Relaxed structures: LiPF6

In LiPF6, every P atom was replaced by V, As or Ta. Each began in the structure of LiPF6, and the atoms and the lattice relaxed within its symmetry.

LiPF6 (Fm-3m), relaxed in r2SCAN+SOC (our DFT code):
{"group": "Fm-3m", "cell": {"a": 7.251}, "sites": [["F", "24e", 0, 0, 0.2776], ["Li", "4a", 0, 0, 0], ["P", "4b", 0, 0, 0.5]]}

LiVF6 (Fm-3m), relaxed in HSE06 (our DFT code):
{"group": "Fm-3m", "cell": {"a": 7.615}, "sites": [["F", "24e", 0, 0, 0.268], ["Li", "4a", 0, 0, 0], ["V", "4b", 0, 0, 0.5]]}

LiVF6 (Fm-3m), relaxed in PBEsol (our DFT code):
{"group": "Fm-3m", "cell": {"a": 7.613}, "sites": [["F", "24e", 0, 0, 0.2662], ["Li", "4a", 0, 0, 0], ["V", "4b", 0, 0, 0.5]]}

LiVF6 (Fm-3m), relaxed in r2SCAN+SOC (our DFT code):
{"group": "Fm-3m", "cell": {"a": 7.566}, "sites": [["F", "24e", 0, 0, 0.265], ["Li", "4a", 0, 0, 0], ["V", "4b", 0, 0, 0.5]]}

LiAsF6 (Fm-3m), unstable to distortion according to a learned potential, relaxed in HSE06 (our DFT code):
{"group": "Fm-3m", "cell": {"a": 7.561}, "sites": [["As", "4b", 0, 0, 0.5], ["F", "24e", 0, 0, 0.2713], ["Li", "4a", 0, 0, 0]]}

LiAsF6 (Fm-3m), unstable to distortion according to a learned potential, relaxed in PBEsol (our DFT code):
{"group": "Fm-3m", "cell": {"a": 7.577}, "sites": [["As", "4b", 0, 0, 0.5], ["F", "24e", 0, 0, 0.2695], ["Li", "4a", 0, 0, 0]]}

LiAsF6 (Fm-3m), unstable to distortion according to a learned potential, relaxed in r2SCAN+SOC (our DFT code):
{"group": "Fm-3m", "cell": {"a": 7.5}, "sites": [["As", "4b", 0, 0, 0.5], ["F", "24e", 0, 0, 0.2688], ["Li", "4a", 0, 0, 0]]}

LiTaF6 (Fm-3m), relaxed in HSE06 (our DFT code):
{"group": "Fm-3m", "cell": {"a": 7.884}, "sites": [["F", "24e", 0, 0, 0.2588], ["Li", "4a", 0, 0, 0], ["Ta", "4b", 0, 0, 0.5]]}

LiTaF6 (Fm-3m), relaxed in PBEsol (our DFT code):
{"group": "Fm-3m", "cell": {"a": 7.871}, "sites": [["F", "24e", 0, 0, 0.2578], ["Li", "4a", 0, 0, 0], ["Ta", "4b", 0, 0, 0.5]]}

LiTaF6 (Fm-3m), relaxed in vdW-DF3-opt1 (Quantum ESPRESSO):
{"group": "Fm-3m", "cell": {"a": 7.814}, "sites": [["F", "24e", 0, 0, 0.256], ["Li", "4a", 0, 0, 0], ["Ta", "4b", 0, 0, 0.5]]}

LiTaF6 (Fm-3m), relaxed in r2SCAN+SOC (our DFT code):
{"group": "Fm-3m", "cell": {"a": 7.822}, "sites": [["F", "24e", 0, 0, 0.2566], ["Li", "4a", 0, 0, 0], ["Ta", "4b", 0, 0, 0.5]]}

LiAsF6 (Fm-3m), held on the lattice of LiPF6, relaxed in HSE06 (our DFT code):
{"group": "Fm-3m", "cell": {"a": 7.313}, "sites": [["As", "4b", 0, 0, 0.5], ["F", "24e", 0, 0, 0.265], ["Li", "4a", 0, 0, 0]]}

LiAsF6 (Fm-3m), held on the lattice of LiPF6, relaxed in PBEsol (our DFT code):
{"group": "Fm-3m", "cell": {"a": 7.321}, "sites": [["As", "4b", 0, 0, 0.5], ["F", "24e", 0, 0, 0.2632], ["Li", "4a", 0, 0, 0]]}

LiAsF6 (Fm-3m), held on the lattice of LiPF6, relaxed in r2SCAN (our DFT code):
{"group": "Fm-3m", "cell": {"a": 7.251}, "sites": [["As", "4b", 0, 0, 0.5], ["F", "24e", 0, 0, 0.2626], ["Li", "4a", 0, 0, 0]]}

LiAsF6 (Fm-3m), held on the lattice of LiPF6, relaxed in r2SCAN+SOC (our DFT code):
{"group": "Fm-3m", "cell": {"a": 7.251}, "sites": [["As", "4b", 0, 0, 0.5], ["F", "24e", 0, 0, 0.2626], ["Li", "4a", 0, 0, 0]]}
